Crystal record: Zn2PBr (P3m1)

The starting structure is that of MgTe (P6_3mc), with Mg replaced by Zn and Te replaced by equal parts of P and Br in one ordered arrangement.

Structure relaxed by PBE+D3(BJ) in the program Quantum ESPRESSO. Relaxed separately: the machine-learned potential PET-MAD-S 1.6+D3(BJ).

Computing times, on virtual CPUs of a shared server
Method | k-points | One run
PBE+D3(BJ) (Quantum ESPRESSO) | 8×8×4 | 1.8 min on 2 CPUs
TPSS (VASP) | 8×8×4 | not given
PET-MAD-S 1.6+D3(BJ) | n/a | under 1 s on 1 CPU
One run is the wall time to compute the 4-atom cell from scratch, at fixed geometry with those k-points, plus any analysis of its bands, orbitals and charges, which differs between methods.

The formation energy's elemental references include the Br2 molecule and orthorhombic P.

The crystal is trigonal (P3m1). Its primitive cell in JSON:
{"lattice_angstrom": [[3.9747, 0.0, 0.0], [-1.9873, 3.4422, 0.0], [0.0, 0.0, 6.785]], "species": ["P", "Zn", "Zn", "Br"], "fractional": [[0.3333, 0.6667, 0.3935], [0.3333, 0.6667, 0.0617], [0.6667, 0.3333, 0.4167], [0.6667, 0.3333, 0.8682]]}

At 0 K, PBE+D3(BJ) in the program GPAW finds no imaginary vibration at the zone centre.

Property | PBE+D3(BJ) | PET-MAD-S 1.6+D3(BJ)
Formation energy (eV/atom) | −0.406 | −0.545
Volume per atom (Å³) | 23.21 | 23.11
Bulk modulus (GPa) | n/a | 39
Shear modulus (GPa) | n/a | 18
Highest TO phonon at Γ (cm⁻¹) | n/a | 372

It has no band gap in PBE+D3(BJ). Local-orbital PBEsol+D3(BJ) in the program SIESTA disagrees on the formation energy, giving −0.253 eV/atom.